Relaxed structures: BaAg2SiS3Se

In BaAg2SiS3Se, a fraction x of the S atoms was replaced by Te. Every composition used one cell of 8 atoms with 3 of these sites, and the atoms and the lattice relaxed.

BaAg2SiS3Se (Cm), relaxed in BLYP (VASP):
{"group": "Cm", "cell": {"a": 8.657, "b": 9.765, "c": 6.523, "beta": 130.47}, "sites": [["Ag", "4b", 0.0005, 0.2437, 0.0017], ["Ba", "2a", 0.0042, 0.5, 0.5085], ["S", "2a", 0.4528, 0.5, 0.1258], ["S", "4b", 0.3462, 0.3177, 0.4922], ["Se", "2a", 0.3269, 0, 0.8649], ["Si", "2a", 0.4823, 0.5, 0.4818]]}

BaAg2SiTeS2Se (Cm), unstable to distortion according to a learned potential, relaxed in PBEsol (our DFT code):
{"group": "Cm", "cell": {"a": 8.209, "b": 9.561, "c": 6.487, "beta": 128.49}, "sites": [["Ag", "4b", 0.4883, 0.242, 0.0145], ["Ba", "2a", 0.4822, 0.5, 0.4582], ["S", "4b", 0.1681, 0.3139, 0.509], ["Se", "2a", 0.0244, 0.5, 0.862], ["Si", "2a", 0.0279, 0.5, 0.5117], ["Te", "2a", 0.1617, 0, 0.0898]]}

BaAg2SiTeS2Se (Cm), unstable to distortion according to a learned potential, relaxed in BLYP (VASP) (doubtful: this method may have relaxed the cell to another structure than the given one):
{"group": "Cm", "cell": {"a": 8.841, "b": 9.851, "c": 6.92, "beta": 128.37}, "sites": [["Ag", "4b", 0.4809, 0.2539, 0.9416], ["Ba", "2a", 0.4772, 0.5, 0.4894], ["S", "4b", 0.1539, 0.3185, 0.5086], ["Se", "2a", 0.0574, 0.5, 0.892], ["Si", "2a", 0.0349, 0.5, 0.5354], ["Te", "2a", 0.1698, 0, 0.1514]]}

BaAg2SiTe2SSe (Cm), unstable to distortion according to a learned potential, relaxed in PBEsol (our DFT code):
{"group": "Cm", "cell": {"a": 8.404, "b": 10.495, "c": 6.429, "beta": 130.19}, "sites": [["Ag", "4b", 0.0311, 0.2402, 0.0051], ["Ba", "2a", 0.4947, 0.5, 0.489], ["S", "2a", 0.1567, 0, 0.1171], ["Se", "2a", 0.0143, 0.5, 0.8675], ["Si", "2a", 0.4727, 0, 0.4817], ["Te", "4b", 0.1542, 0.3037, 0.5016]]}

BaAg2SiTe3Se (Cm), relaxed in BLYP (VASP) (doubtful: it relaxed to a cell whose proportions differ from the given one's by over 8%):
{"group": "Cm", "cell": {"a": 9.904, "b": 10.65, "c": 7.106, "beta": 132.09}, "sites": [["Ag", "4b", 0.0002, 0.2559, 0.9817], ["Ba", "2a", 0.4758, 0.5, 0.4732], ["Se", "2a", 0.0596, 0.5, 0.8901], ["Si", "2a", 0.0096, 0.5, 0.5212], ["Te", "2a", 0.164, 0, 0.1294], ["Te", "4b", 0.1498, 0.3036, 0.4957]]}
